Trigonal Ti4AlCN4 from first principles

This crystal was modelled from Ti4VCN4 (R3m; itself made from TiN by substitution) by replacing V by Al.

How was it computed?
Structure relaxed by PBE in the program VASP. Relaxed separately: the machine-learned potential PET-OMat-S.

Computing times, on virtual CPUs of a shared server
Method | k-points | One run
PBE (VASP) | 12×12×12 | 4.2 min on 2 CPUs
SCAN (VASP) | 12×12×12 | 3.3 min on 12 CPUs
PET-OMat-S | n/a | under 1 s on 1 CPU
One run is the wall time to compute the 10-atom cell from scratch, at fixed geometry with those k-points, plus any analysis of its bands, orbitals and charges, which differs between methods.

The density of states is a broadened average over interpolated bands, and can be 20% or more from the value at the Fermi level itself. The formation energy's elemental references include diamond-cubic C.

Where are the atoms?
The crystal is trigonal (R3m). Its primitive cell in extended XYZ format, in Å:
10
Lattice="0 -1.5016 -2.6008 0 -3.0031 0 -12.2529 1.5016 0.8669" pbc="T T T"
C -8.604 -3.003 -1.734
N -11.013 0 0
N -6.112 -1.502 -0.867
N -3.67 0 0
N -1.213 -3.003 -1.734
Ti -0.02 0 0
Ti -7.4 0 0
Ti -4.901 -3.003 -1.734
Ti -2.432 -1.502 -0.867
Al -9.774 -1.502 -0.867

What does the calculation predict?
Method | Formation energy (eV/atom) | Volume per atom (Å³) | Bulk modulus (GPa) | Density of states at E_F (states/eV per atom)
PBE | −1.380 | 9.57 | n/a | 0.32
PET-OMat-S | −1.404 | 9.59 | 256 | n/a

It has no band gap in PBE, and the states at the Fermi level are mainly Ti d. The tight-binding model GFN1-xTB disagrees on the volume per atom, giving 8.79 Å³.

What is known of its stability?
At 0 K, PET-OMat-S finds no imaginary vibration in a supercell of 40 atoms.